Relaxed structures: Cu3V2O8

In Cu3V2O8, one Cu atom in 6 (site 2 of 2) was replaced by Li, Fe or Ag. All runs used one cell of 26 atoms, in which the atoms and the lattice relaxed.

Cu3V2O8 (P21/c), spin-polarized, not the ground state, relaxed in r2SCAN:
{"group": "P2_1/c", "cell": {"a": 6.224, "b": 7.937, "c": 6.437, "beta": 110.35}, "sites": [["Cu", "2a", 0, 0, 0], ["Cu", "4e", 0.2639, 0.2435, 0.3952], ["O", "4e", 0.024, 0.7375, 0.5464], ["O", "4e", 0.2315, 0.0101, 0.8596], ["O", "4e", 0.2475, 0.0044, 0.4318], ["O", "4e", 0.4934, 0.224, 0.2632], ["V", "4e", 0.254, 0.6169, 0.1463]]}

Cu3V2O8 (P21/c), spin-polarized, not the ground state, relaxed in PBEsol:
{"group": "P2_1/c", "cell": {"a": 6.204, "b": 7.9, "c": 6.46, "beta": 109.94}, "sites": [["Cu", "2a", 0, 0, 0], ["Cu", "4e", 0.2647, 0.2434, 0.3976], ["O", "4e", 0.0258, 0.7363, 0.55], ["O", "4e", 0.2315, 0.0107, 0.8622], ["O", "4e", 0.2478, 0.0059, 0.4348], ["O", "4e", 0.4911, 0.2232, 0.2625], ["V", "4e", 0.2546, 0.6166, 0.1486]]}

Li substituting for Cu (site 2 of 2) in Cu3V2O8 (P21/c), 1 in 6, spin-polarized, not the ground state, relaxed in r2SCAN:
26
Lattice="-6.2086 -0.0024 -0.0576 2.2655 0.0169 -5.9904 -0.0034 -7.9127 0.0206" pbc="T T T"
O -3.975 -6.067 -5.782
O 0.581 -4.008 -5.563
Cu 0.368 -5.862 -5.367
O 0.52 -7.806 -5.189
V -2.731 -4.896 -5.152
O -1.347 -5.758 -4.619
O -1.466 -1.759 -4.451
O -3.318 -3.857 -3.852
V -0.106 -0.916 -3.905
Cu -3.189 -1.923 -3.623
O -3.396 -0.047 -3.438
O 1.08 -2.062 -3.278
Cu -5.066 -3.933 -3.043
O -5.049 -5.818 -2.805
O -0.567 -7.844 -2.611
Cu -0.744 -5.966 -2.381
O -0.595 -4.045 -2.192
V -3.849 -6.964 -2.139
O -2.467 -6.11 -1.612
O -2.552 -2.216 -1.471
V -1.231 -3.024 -0.884
O -4.5 -7.872 -0.841
O -4.561 -3.993 -0.42
Li -4.193 -2.001 -0.435
O -0.078 -1.866 -0.261
Cu -0.007 -0.03 -0.036

Li substituting for Cu (site 2 of 2) in Cu3V2O8 (P21/c), 1 in 6, spin-polarized, not the ground state, relaxed in PBEsol:
26
Lattice="-6.1876 -0.0034 -0.0627 2.253 0.0124 -6.0003 -0.0045 -7.9036 0.0143" pbc="T T T"
O -3.966 -6.069 -5.787
O 0.587 -4.011 -5.589
Cu 0.354 -5.861 -5.392
O 0.5 -7.806 -5.205
V -2.744 -4.891 -5.162
O -1.351 -5.746 -4.636
O -1.474 -1.759 -4.446
V -0.105 -0.914 -3.91
O -3.316 -3.843 -3.847
Cu -3.18 -1.922 -3.616
O -3.389 -0.061 -3.441
O 1.081 -2.071 -3.275
Cu -5.051 -3.933 -3.062
O -5.034 -5.805 -2.826
O -0.56 -7.825 -2.619
Cu -0.74 -5.965 -2.4
O -0.59 -4.055 -2.229
V -3.836 -6.957 -2.148
O -2.445 -6.108 -1.618
O -2.549 -2.226 -1.487
V -1.218 -3.028 -0.903
O -4.48 -7.855 -0.849
O -4.561 -3.98 -0.423
Li -4.177 -2.002 -0.434
O -0.081 -1.863 -0.286
Cu -0.01 -0.032 -0.037

Fe substituting for Cu (site 2 of 2) in Cu3V2O8 (P21/c), 1 in 6, spin-polarized, not the ground state, relaxed in r2SCAN:
26
Lattice="-6.2771 -0.0053 -0.0274 2.3204 0.0079 -5.9823 -0.007 -7.9587 0.0072" pbc="T T T"
O -3.917 -6.057 -5.712
O 0.613 -3.982 -5.598
Cu 0.414 -5.904 -5.373
O 0.556 -7.884 -5.118
V -2.713 -4.925 -5.111
O -1.335 -5.754 -4.57
O -1.489 -1.792 -4.547
V -0.085 -0.933 -3.884
O -3.351 -3.93 -3.836
Cu -3.218 -1.955 -3.588
O -3.403 -0.033 -3.415
O 1.088 -2.079 -3.267
Cu 1.151 -3.985 -2.99
O -5.089 -5.883 -2.726
O -0.588 -7.947 -2.601
Cu -0.754 -6.026 -2.392
O -0.633 -4.049 -2.169
V -3.862 -7.014 -2.136
O -2.493 -6.178 -1.574
O -2.657 -2.185 -1.445
V -1.245 -3.044 -0.904
O -4.498 -0.092 -0.86
O -4.589 -3.922 -0.426
Fe -4.274 -2.015 -0.419
O -0.025 -1.891 -0.33
Cu -0.019 -7.948 -0.021

Fe substituting for Cu (site 2 of 2) in Cu3V2O8 (P21/c), 1 in 6, spin-polarized, not the ground state, relaxed in PBEsol:
26
Lattice="-6.2529 -0.0071 -0.0418 2.2978 0.0113 -6.0007 -0.0092 -7.9334 0.0108" pbc="T T T"
O -3.91 -6.049 -5.716
O 0.605 -3.977 -5.635
Cu 0.396 -5.878 -5.415
O 0.544 -7.844 -5.154
V -2.719 -4.907 -5.114
O -1.327 -5.727 -4.581
O -1.504 -1.773 -4.566
V -0.089 -0.922 -3.919
O -3.349 -3.912 -3.83
Cu -3.201 -1.95 -3.581
O -3.411 -0.047 -3.418
O 1.069 -2.084 -3.318
Cu 1.132 -3.97 -3.006
O -5.071 -5.852 -2.72
O -0.58 -7.909 -2.622
Cu -0.76 -6.009 -2.416
O -0.636 -4.042 -2.195
V -3.858 -6.995 -2.132
O -2.475 -6.167 -1.577
O -2.675 -2.186 -1.463
V -1.248 -3.033 -0.927
O -4.481 -0.1 -0.856
O -4.58 -3.895 -0.406
Fe -4.261 -2.014 -0.411
O -0.033 -1.877 -0.363
Cu -0.017 -7.926 -0.023

Ag substituting for Cu (site 2 of 2) in Cu3V2O8 (P21/c), 1 in 6, spin-polarized, not the ground state, relaxed in r2SCAN:
26
Lattice="-6.2973 0.0289 -0.0658 2.291 0.0146 -6.1222 0.0365 -7.9809 0.0316" pbc="T T T"
Cu 2.261 -7.939 -6.079
O -4 -6.056 -5.8
O 0.538 -4.029 -5.771
Cu 0.366 -5.919 -5.459
O 0.506 -7.881 -5.234
V -2.734 -4.946 -5.225
O -1.359 -5.774 -4.643
O -1.482 -1.747 -4.431
O -3.367 -3.848 -4.01
V -0.101 -0.908 -3.943
Cu -3.257 -1.897 -3.757
O -3.47 -0.018 -3.47
O 1.112 -2.094 -3.391
Cu 1.179 -3.979 -3.095
O -5.05 -5.824 -2.847
O -0.48 -7.917 -2.614
Cu -0.687 -6.025 -2.41
V -3.852 -6.962 -2.189
O -0.523 -4.083 -2.179
O -2.444 -6.165 -1.656
O -2.488 -2.223 -1.605
O -4.544 -7.859 -0.863
V -1.211 -3.087 -0.914
Ag -4.355 -2.028 -0.731
O -4.554 -4.102 -0.44
O -0.116 -1.869 -0.227

Ag substituting for Cu (site 2 of 2) in Cu3V2O8 (P21/c), 1 in 6, spin-polarized, not the ground state, relaxed in PBEsol:
26
Lattice="-6.2767 0.0328 -0.0873 2.2629 0.017 -6.1518 0.0415 -7.9505 0.0369" pbc="T T T"
Cu 2.229 -7.902 -6.107
O -4.007 -6.036 -5.814
O 0.528 -4.026 -5.818
Cu 0.351 -5.888 -5.491
O 0.487 -7.841 -5.278
V -2.741 -4.92 -5.249
O -1.356 -5.743 -4.673
O -1.501 -1.731 -4.461
O -3.368 -3.819 -4.024
V -0.109 -0.9 -3.981
Cu -3.261 -1.884 -3.775
O -3.481 -0.027 -3.489
O 1.097 -2.095 -3.427
Cu -5.102 -3.93 -3.188
O -5.036 -5.788 -2.858
O -0.474 -7.87 -2.647
Cu -0.689 -6.001 -2.435
V -3.848 -6.936 -2.198
O -0.516 -4.076 -2.21
O -2.427 -6.148 -1.673
O -2.484 -2.225 -1.626
O -4.542 -7.825 -0.866
V -1.202 -3.076 -0.933
Ag -4.338 -2.018 -0.74
O -4.54 -4.077 -0.436
O -0.118 -1.847 -0.253
